Relaxed structures: SnC

The amount of N in SnC was varied, by putting it in place of one C atom (site 2 of 2) in cells of 32 and 8 atoms. In each cell the atoms and the lattice relaxed.

N substituting for C (site 2 of 2) in SnC (P63mc), 6.25% N, relaxed in r2SCAN (VASP):
{"group": "P3m1", "cell": {"a": 7.144, "c": 11.679}, "sites": [["C", "1a", 0, 0, 0.9999], ["C", "1b", "1/3", "2/3", 0.25], ["C", "1c", "2/3", "1/3", 0.7502], ["C", "3d", 0.0001, 0.5, 0.9998], ["C", "3d", 0.1666, 0.3333, 0.7497], ["C", "3d", 0.3335, 0.1667, 0.2505], ["C", "3d", 0.5002, 0.0005, 0.4994], ["N", "1a", 0, 0, 0.4987], ["Sn", "1a", 0, 0, 0.311], ["Sn", "1a", 0, 0, 0.8124], ["Sn", "1b", "1/3", "2/3", 0.0621], ["Sn", "1c", "2/3", "1/3", 0.5628], ["Sn", "3d", 0.0004, 0.5002, 0.3121], ["Sn", "3d", 0.168, 0.3361, 0.5624], ["Sn", "3d", 0.3336, 0.1668, 0.0622], ["Sn", "3d", 0.5, 0, 0.8123]]}

N substituting for C (site 2 of 2) in SnC (P63mc), 6.25% N, relaxed in LDA (CP2K):
{"group": "P3m1", "cell": {"a": 7.007, "c": 11.473}, "sites": [["C", "1a", 0, 0, 0.9997], ["C", "1b", "1/3", "2/3", 0.25], ["C", "1c", "2/3", "1/3", 0.7498], ["C", "3d", 0, 0.5, 0.9997], ["C", "3d", 0.1667, 0.3333, 0.7497], ["C", "3d", 0.3333, 0.1666, 0.2503], ["C", "3d", 0.5002, 0.0004, 0.4991], ["N", "1a", 0, 0, 0.4989], ["Sn", "1a", 0, 0, 0.3105], ["Sn", "1a", 0, 0, 0.8124], ["Sn", "1b", "1/3", "2/3", 0.0623], ["Sn", "1c", "2/3", "1/3", 0.5623], ["Sn", "3d", 0.0001, 0.5, 0.3122], ["Sn", "3d", 0.1694, 0.3389, 0.5631], ["Sn", "3d", 0.3333, 0.1666, 0.0621], ["Sn", "3d", 0.5001, 0.0002, 0.8125]]}

N substituting for C (site 2 of 2) in SnC (P63mc), 25% N, relaxed in r2SCAN (VASP):
8
Lattice="1.7987 -3.1154 0 -3.5973 0 0 0 0 -11.609" pbc="T T T"
Sn 0 0 -9.42
C -1.799 -1.038 -8.7
Sn -1.799 -1.038 -6.503
N 0 0 -5.804
Sn 0 0 -3.629
C 0 -2.077 -2.927
Sn 0 -2.077 -0.719
C 0 0 -0.005

N substituting for C (site 2 of 2) in SnC (P63mc), 25% N, relaxed in LDA (ABINIT):
8
Lattice="1.7776 -3.0789 0 -3.5552 0 0 0 0 -11.511" pbc="T T T"
Sn 0 0 -9.343
C -1.778 -1.026 -8.625
Sn -1.778 -1.026 -6.456
N 0 0 -5.753
Sn 0 0 -3.595
C 0 -2.053 -2.898
Sn 0 -2.053 -0.714
C 0 0 -0.004
